Relaxed structures: AlBN2

Films of AlBN2 with (11-20) faces were cut to different thicknesses. Each has the bulk's composition, and bare surfaces. Indices refer to the conventional cell of the ordered crystal (R3m). On the cubic axes of the simpler crystal in which B and Al aren't told apart, (11-20) is of the type {110}. The in-plane lattice was held at the bulk's, and all atoms relaxed.

AlBN2 (R3m), relaxed in PBE (VASP):
{"group": "R3m", "cell": {"a": 2.861, "c": 28.086}, "sites": [["Al", "3a", 0, 0, 0.0045], ["Al", "3a", 0, 0, 0.2448], ["B", "3a", 0, 0, 0.4974], ["B", "3a", 0, 0, 0.757], ["N", "3a", 0, 0, 0.0719], ["N", "3a", 0, 0, 0.3111], ["N", "3a", 0, 0, 0.5517], ["N", "3a", 0, 0, 0.8117]]}

The (11-20) surface of AlBN2 (R3m), 4.3 Å film, relaxed in PBE (VASP):
24
Lattice="9.5002 -0.0016 0 -0.8618 4.8829 0 0 0 15.8613" pbc="T T F"
N 8.154 3.873 6.304
N 6.083 0.278 6.382
Al -0.226 2.481 6.514
Al 6.35 3.746 6.453
N 3.849 1.441 6.668
N 1.581 2.586 6.653
B 4.711 0.233 6.808
B 2.415 1.396 6.867
N 1.935 0.206 7.931
Al 6.731 1.196 7.931
N 8.572 1.435 7.931
B 4.259 2.484 7.931
N 5.763 2.75 7.931
B 1.904 3.609 7.931
N 3.43 3.957 7.931
Al -0.819 4.766 7.931
B 2.415 1.396 8.995
B 4.711 0.233 9.054
N 3.849 1.441 9.193
N 1.581 2.586 9.208
Al -0.226 2.481 9.347
Al 6.35 3.746 9.408
N 6.083 0.278 9.479
N 8.154 3.873 9.558

The (11-20) surface of AlBN2 (R3m), 5.7 Å film, relaxed in PBE (VASP):
32
Lattice="9.5002 -0.0016 0 -0.8618 4.8829 0 0 0 17.292" pbc="T T F"
N 8.129 3.747 6.144
N 6.185 0.551 6.314
Al 6.385 3.977 6.342
Al -0.311 2.35 6.5
B 4.791 0.339 6.691
N 1.496 2.338 6.663
B 2.405 1.221 6.892
N 3.861 1.453 6.871
B 1.974 3.68 6.927
N 3.421 3.894 6.943
B 4.306 2.776 7.201
N 1.058 4.779 7.184
Al -0.745 4.667 7.689
N 5.688 2.985 7.764
N 8.6 1.334 7.943
Al 6.685 1.402 7.875
N 8.169 3.776 9.349
Al 6.254 3.844 9.417
N 6.119 0.544 9.528
Al -0.314 2.226 9.603
B 4.737 0.335 10.091
N 1.489 2.338 10.108
N 3.852 1.452 10.349
B 2.405 1.238 10.365
B 1.974 3.662 10.4
N 3.43 3.894 10.421
B 4.36 2.78 10.601
N 1.065 4.779 10.629
Al -0.742 4.791 10.792
Al 6.816 1.535 10.95
N 5.754 2.993 10.978
N 8.56 1.305 11.148

The (11-20) surface of AlBN2 (R3m), 7.2 Å film, relaxed in PBE (VASP):
40
Lattice="9.5002 -0.0016 0 -0.8618 4.8829 0 0 0 18.7226" pbc="T T F"
N 8.164 3.895 6.197
N 6.017 0.24 6.342
Al 6.343 3.757 6.383
Al -0.191 2.532 6.474
N 3.837 1.432 6.843
N 1.583 2.61 6.833
B 4.688 0.199 6.926
B 2.414 1.394 7.073
Al 6.738 1.203 7.775
N 8.58 1.457 7.794
N 5.784 2.757 7.842
Al -0.796 4.802 7.78
N 1.937 0.261 8.001
B 4.275 2.461 7.962
B 1.916 3.627 8.015
N 3.444 3.98 8.003
B 4.711 0.021 9.361
N 6.219 0.329 9.361
B 2.341 1.242 9.361
N 3.891 1.578 9.361
Al -0.33 2.355 9.361
N 1.558 2.771 9.361
Al 6.349 3.657 9.361
N 8.195 3.917 9.361
N 1.937 0.261 10.722
B 1.916 3.627 10.707
N 3.444 3.98 10.72
B 4.275 2.461 10.761
Al 6.738 1.203 10.948
N 8.58 1.457 10.928
N 5.784 2.757 10.881
Al -0.796 4.802 10.943
B 2.414 1.394 11.65
B 4.688 0.199 11.797
N 3.837 1.432 11.879
N 1.583 2.61 11.89
Al -0.191 2.532 12.249
Al 6.343 3.757 12.34
N 6.017 0.24 12.38
N 8.164 3.895 12.525
